Relaxed structures: SnPbSTe

Films of SnPbSTe with (11-20) faces were cut to different thicknesses. Each has the bulk's composition, and bare surfaces. The in-plane lattice was held at the bulk's, and all atoms relaxed.

SnPbSTe (R3m), relaxed in PBE (our DFT code):
{"group": "R3m", "cell": {"a": 4.388, "c": 21.643}, "sites": [["Pb", "3a", 0, 0, 0.4966], ["S", "3a", 0, 0, 0.2329], ["Sn", "3a", 0, 0, 0.9787], ["Te", "3a", 0, 0, 0.7288]]}

SnPbSTe (R3m), relaxed in r2SCAN (our DFT code):
{"group": "R3m", "cell": {"a": 4.363, "c": 21.667}, "sites": [["Pb", "3a", 0, 0, 0.4598], ["S", "3a", 0, 0, 0.7269], ["Sn", "3a", 0, 0, 0.9777], ["Te", "3a", 0, 0, 0.2305]]}

SnPbSTe (R3m), relaxed in LDA (CP2K):
{"group": "R3m", "cell": {"a": 4.265, "c": 20.798}, "sites": [["Pb", "3a", 0, 0, 0.4914], ["S", "3a", 0, 0, 0.2387], ["Sn", "3a", 0, 0, 0.9738], ["Te", "3a", 0, 0, 0.7331]]}

The (11-20) surface of SnPbSTe (R3m), 4.4 Å film, relaxed in PBE (our DFT code):
8
Lattice="7.6463 0.011 0 -2.5277 7.1664 0 0 0 15.2079" pbc="T T F"
Te 1.144 1.812 6.518
Sn 6.224 3.675 6.625
Pb 1.409 7.108 6.633
S 3.805 5.499 7.026
S 5.069 1.916 8.182
Sn 7.488 0.092 8.583
Pb 2.673 3.525 8.575
Te -0.119 5.395 8.69

The (11-20) surface of SnPbSTe (R3m), 4.4 Å film, relaxed in r2SCAN (our DFT code):
8
Lattice="7.6457 0.0255 0 -2.5137 7.1269 0 0 0 15.2079" pbc="T T F"
Sn 6.279 3.636 6.523
Te 1.09 1.825 6.633
Pb 1.49 7.035 6.57
S 3.758 5.534 7.147
S 5.015 1.97 8.061
Pb 2.747 3.472 8.638
Te -0.167 5.389 8.575
Sn 7.536 0.072 8.685

The (11-20) surface of SnPbSTe (R3m), 4.4 Å film, relaxed in LDA (CP2K):
8
Lattice="7.3616 -0.0144 0 -2.457 6.966 0 0 0 15.2079" pbc="T T F"
Te 1.206 1.728 6.545
Sn 5.889 3.668 6.624
Pb 1.24 6.905 6.559
S 3.72 5.224 7.121
S 4.948 1.741 8.087
Sn 7.117 0.185 8.584
Pb 2.469 3.422 8.649
Te -0.022 5.211 8.663

The (11-20) surface of SnPbSTe (R3m), 6.6 Å film, relaxed in PBE (our DFT code):
12
Lattice="7.6463 0.011 0 -2.5277 7.1664 0 0 0 17.4158" pbc="T T F"
Te 1.01 1.891 6.404
Pb 1.624 7.161 6.609
Sn 6.356 3.407 6.683
S 3.644 5.615 6.827
Sn 7.428 0.011 8.708
S 5.094 1.847 8.708
Pb 2.586 3.654 8.708
Te -0.1 5.456 8.708
S 3.644 5.615 10.589
Sn 6.356 3.407 10.733
Pb 1.624 7.161 10.807
Te 1.01 1.891 11.012

The (11-20) surface of SnPbSTe (R3m), 6.6 Å film, relaxed in r2SCAN (our DFT code):
12
Lattice="7.6457 0.0255 0 -2.5137 7.1269 0 0 0 17.4158" pbc="T T F"
Te 1.008 1.879 6.425
Pb 1.634 7.138 6.631
Sn 6.382 3.396 6.685
S 3.638 5.609 6.855
S 5.115 1.85 8.708
Pb 2.599 3.642 8.708
Te -0.091 5.421 8.708
Sn 4.902 7.134 8.708
S 3.638 5.609 10.561
Sn 6.382 3.396 10.73
Pb 1.634 7.138 10.785
Te 1.008 1.879 10.991

The (11-20) surface of SnPbSTe (R3m), 6.6 Å film, relaxed in LDA (CP2K):
12
Lattice="7.3616 -0.0144 0 -2.457 6.966 0 0 0 17.4158" pbc="T T F"
Te 0.977 1.838 6.479
Pb 1.545 6.935 6.647
Sn 6.058 3.296 6.696
S 3.517 5.443 6.879
Sn 7.181 0.02 8.708
S 4.88 1.765 8.708
Pb 2.482 3.515 8.708
Te -0.114 5.288 8.708
S 3.517 5.443 10.537
Sn 6.058 3.296 10.72
Pb 1.545 6.935 10.769
Te 0.977 1.838 10.937

The (11-20) surface of SnPbSTe (R3m), 8.8 Å film, relaxed in PBE (our DFT code):
16
Lattice="7.6463 0.011 0 -2.5277 7.1664 0 0 0 19.6237" pbc="T T F"
Te 1.112 1.82 6.372
Pb 1.53 7.155 6.471
Sn 6.21 3.562 6.56
S 3.791 5.516 6.794
S 5.052 1.891 8.232
Sn 7.471 0.064 8.428
Pb 2.622 3.55 8.433
Te -0.095 5.463 8.475
Te 1.169 1.88 11.149
Sn 6.207 3.647 11.195
Pb 1.358 7.134 11.191
S 3.788 5.474 11.391
S 5.055 1.933 12.83
Sn 4.946 7.145 13.064
Pb 2.794 3.572 13.153
Te -0.152 5.403 13.251

The (11-20) surface of SnPbSTe (R3m), 8.8 Å film, relaxed in r2SCAN (our DFT code):
16
Lattice="7.6457 0.0255 0 -2.5137 7.1269 0 0 0 19.6237" pbc="T T F"
Pb 1.584 7.102 6.42
Te 1.092 1.825 6.506
Sn 6.244 3.532 6.502
S 3.768 5.522 6.907
S 5.019 1.915 8.147
Te -0.111 5.453 8.383
Sn 7.482 0.056 8.514
Pb 2.669 3.528 8.524
Sn 6.225 3.619 11.11
Pb 1.412 7.092 11.1
Te 1.146 1.89 11.241
S 3.762 5.479 11.477
S 5.025 1.958 12.717
Te -0.165 5.389 13.118
Sn 4.987 7.095 13.121
Pb 2.84 3.538 13.204

The (11-20) surface of SnPbSTe (R3m), 8.8 Å film, relaxed in LDA (CP2K):
16
Lattice="7.3616 -0.0144 0 -2.457 6.966 0 0 0 19.6237" pbc="T T F"
Te 1.091 1.768 6.542
Pb 3.903 0.033 6.653
Sn 5.921 3.399 6.713
S 3.641 5.332 6.897
S 4.862 1.805 8.479
Sn 7.183 0.016 8.556
Pb 2.526 3.477 8.553
Te -0.103 5.289 8.558
Pb 3.754 -0.006 11.071
Te 1.126 1.806 11.066
Sn 5.955 3.499 11.068
S 3.634 5.288 11.144
S 4.87 1.849 12.727
Sn 4.692 6.882 12.911
Pb 2.674 3.516 12.971
Te -0.137 5.251 13.082

The (11-20) surface of SnPbSTe (R3m), 11.0 Å film, relaxed in PBE (our DFT code):
20
Lattice="7.6463 0.011 0 -2.5277 7.1664 0 0 0 21.8317" pbc="T T F"
Te 1.071 1.844 6.442
Pb 4.111 0.019 6.623
Sn 6.317 3.407 6.7
S 3.676 5.593 6.799
Sn 7.446 0.014 8.573
S 5.084 1.878 8.575
Pb 2.638 3.655 8.623
Te -0.116 5.44 8.642
Te 1.06 1.905 10.916
Sn 6.335 3.498 10.916
S 3.619 5.53 10.916
Pb 1.559 7.167 10.916
Pb 2.638 3.655 13.208
Te -0.116 5.44 13.189
Sn 7.446 0.014 13.259
S 5.084 1.878 13.256
S 3.676 5.593 15.032
Sn 6.317 3.407 15.131
Pb 4.111 0.019 15.209
Te 1.071 1.844 15.39

The (11-20) surface of SnPbSTe (R3m), 11.0 Å film, relaxed in r2SCAN (our DFT code):
20
Lattice="7.6457 0.0255 0 -2.5137 7.1269 0 0 0 21.8317" pbc="T T F"
Te 1.06 1.822 6.486
Pb 4.121 0.025 6.633
Sn 6.335 3.394 6.707
S 3.679 5.579 6.849
S 5.091 1.88 8.547
Sn 7.445 0.026 8.577
Te -0.105 5.413 8.641
Pb 2.655 3.644 8.653
Pb 4.079 0.02 10.916
Te 1.052 1.907 10.916
Sn 6.387 3.527 10.916
S 3.57 5.498 10.916
Pb 2.655 3.644 13.179
Te -0.105 5.413 13.191
Sn 7.445 0.026 13.255
S 5.091 1.88 13.284
S 3.679 5.579 14.983
Sn 6.335 3.394 15.124
Pb 4.121 0.025 15.198
Te 1.06 1.822 15.345

The (11-20) surface of SnPbSTe (R3m), 11.0 Å film, relaxed in LDA (CP2K):
20
Lattice="7.3616 -0.0144 0 -2.457 6.966 0 0 0 21.8317" pbc="T T F"
Te 1.05 1.805 6.58
Pb 3.969 0.005 6.732
Sn 6.029 3.288 6.785
S 3.543 5.41 6.921
Sn 7.178 -0.01 8.684
S 4.872 1.793 8.682
Pb 2.528 3.525 8.697
Te -0.125 5.277 8.706
Pb 3.915 -0.001 10.916
Te 1.024 1.847 10.916
Sn 6.017 3.358 10.916
S 3.517 5.406 10.916
Sn 7.178 -0.01 13.148
S 4.872 1.793 13.15
Pb 2.528 3.525 13.135
Te -0.125 5.277 13.126
S 3.543 5.41 14.91
Sn 6.029 3.288 15.046
Pb 3.969 0.005 15.1
Te 1.05 1.805 15.251
